Relaxed structures: LiAu

In LiAu, every Li atom was replaced by Mg, Ti or Cd. Each began in the structure of LiAu, and the atoms and the lattice relaxed within its symmetry.

MgAu (Pm-3m), held on the lattice of LiAu, relaxed in PBEsol (VASP) (doubtful):
{"group": "Pm-3m", "cell": {"a": 3.056}, "sites": [["Au", "1b", 0.5, 0.5, 0.5], ["Mg", "1a", 0, 0, 0]]}
